Relaxed structures: Pt3CoGeSi3

Biaxial strain was applied to Pt3CoGeSi3 in the (001) plane. Positive strain is tensile. Indices refer to the conventional cell of the ordered crystal (Pm). The atoms and the rest of the lattice relaxed, so that the only stress is the imposed one.

Pt3CoGeSi3 (Pm), -0.5% biaxial strain in the (001) plane, relaxed in r2SCAN (VASP):
{"group": "Pm", "cell": {"a": 5.436, "b": 3.523, "c": 6.014, "beta": 90.46}, "sites": [["Co", "1b", 0.5016, 0.5, 0.6985], ["Ge", "1b", 0.3348, 0.5, 0.0676], ["Pt", "1a", 0.5028, 0, 0.3266], ["Pt", "1a", 0.99, 0, 0.195], ["Pt", "1b", 0.9941, 0.5, 0.792], ["Si", "1a", 0.1982, 0, 0.5931], ["Si", "1a", 0.6702, 0, 0.9011], ["Si", "1b", 0.8082, 0.5, 0.4262]]}

Pt3CoGeSi3 (Pm), -0.5% biaxial strain in the (001) plane, relaxed in PBEsol (VASP):
{"group": "Pm", "cell": {"a": 5.414, "b": 3.515, "c": 5.979, "beta": 90.48}, "sites": [["Co", "1b", 0.4988, 0.5, 0.6962], ["Ge", "1b", 0.3349, 0.5, 0.0687], ["Pt", "1a", 0.5047, 0, 0.3267], ["Pt", "1a", 0.992, 0, 0.1938], ["Pt", "1b", 0.9913, 0.5, 0.7953], ["Si", "1a", 0.1988, 0, 0.5954], ["Si", "1a", 0.6697, 0, 0.8983], ["Si", "1b", 0.8098, 0.5, 0.4257]]}

Pt3CoGeSi3 (Pm), -1% biaxial strain in the (001) plane, relaxed in r2SCAN (VASP):
{"group": "Pm", "cell": {"a": 5.408, "b": 3.506, "c": 6.043, "beta": 90.52}, "sites": [["Co", "1b", 0.5008, 0.5, 0.6982], ["Ge", "1b", 0.3348, 0.5, 0.0667], ["Pt", "1a", 0.5027, 0, 0.3263], ["Pt", "1a", 0.9903, 0, 0.1952], ["Pt", "1b", 0.9936, 0.5, 0.7919], ["Si", "1a", 0.199, 0, 0.5929], ["Si", "1a", 0.6702, 0, 0.9017], ["Si", "1b", 0.8086, 0.5, 0.4271]]}

Pt3CoGeSi3 (Pm), -1% biaxial strain in the (001) plane, relaxed in PBEsol (VASP):
{"group": "Pm", "cell": {"a": 5.386, "b": 3.498, "c": 6.009, "beta": 90.54}, "sites": [["Co", "1b", 0.4983, 0.5, 0.696], ["Ge", "1b", 0.3351, 0.5, 0.0677], ["Pt", "1a", 0.5043, 0, 0.3265], ["Pt", "1a", 0.992, 0, 0.1939], ["Pt", "1b", 0.991, 0.5, 0.7952], ["Si", "1a", 0.1993, 0, 0.5951], ["Si", "1a", 0.6697, 0, 0.8989], ["Si", "1b", 0.8102, 0.5, 0.4267]]}

Pt3CoGeSi3 (Pm), -1.5% biaxial strain in the (001) plane, relaxed in r2SCAN (VASP):
{"group": "Pm", "cell": {"a": 5.381, "b": 3.488, "c": 6.073, "beta": 90.57}, "sites": [["Co", "1b", 0.5001, 0.5, 0.698], ["Ge", "1b", 0.3348, 0.5, 0.0657], ["Pt", "1a", 0.5025, 0, 0.3261], ["Pt", "1a", 0.9905, 0, 0.1953], ["Pt", "1b", 0.9931, 0.5, 0.7918], ["Si", "1a", 0.1999, 0, 0.5928], ["Si", "1a", 0.6702, 0, 0.9023], ["Si", "1b", 0.809, 0.5, 0.428]]}

Pt3CoGeSi3 (Pm), -1.5% biaxial strain in the (001) plane, relaxed in PBEsol (VASP):
{"group": "Pm", "cell": {"a": 5.359, "b": 3.48, "c": 6.041, "beta": 90.6}, "sites": [["Co", "1b", 0.4977, 0.5, 0.6959], ["Ge", "1b", 0.3353, 0.5, 0.0668], ["Pt", "1a", 0.504, 0, 0.3263], ["Pt", "1a", 0.992, 0, 0.194], ["Pt", "1b", 0.9907, 0.5, 0.795], ["Si", "1a", 0.1999, 0, 0.5947], ["Si", "1a", 0.6697, 0, 0.8996], ["Si", "1b", 0.8106, 0.5, 0.4277]]}

Pt3CoGeSi3 (Pm), -1.5% biaxial strain in the (001) plane, other dimensions held, relaxed in r2SCAN (VASP):
{"group": "Pm", "cell": {"a": 5.381, "b": 3.488, "c": 5.986, "beta": 90.4}, "sites": [["Co", "1b", 0.4995, 0.5, 0.697], ["Ge", "1b", 0.3357, 0.5, 0.0667], ["Pt", "1a", 0.5042, 0, 0.3262], ["Pt", "1a", 0.9922, 0, 0.1947], ["Pt", "1b", 0.9921, 0.5, 0.7939], ["Si", "1a", 0.1978, 0, 0.593], ["Si", "1a", 0.6683, 0, 0.9014], ["Si", "1b", 0.8101, 0.5, 0.4272]]}

Pt3CoGeSi3 (Pm), -1.5% biaxial strain in the (001) plane, other dimensions held, relaxed in PBEsol (VASP):
{"group": "Pm", "cell": {"a": 5.359, "b": 3.48, "c": 5.948, "beta": 90.42}, "sites": [["Co", "1b", 0.4969, 0.5, 0.6949], ["Ge", "1b", 0.3361, 0.5, 0.0678], ["Pt", "1a", 0.506, 0, 0.3264], ["Pt", "1a", 0.994, 0, 0.1935], ["Pt", "1b", 0.9896, 0.5, 0.797], ["Si", "1a", 0.1979, 0, 0.5951], ["Si", "1a", 0.6677, 0, 0.8986], ["Si", "1b", 0.8117, 0.5, 0.4266]]}
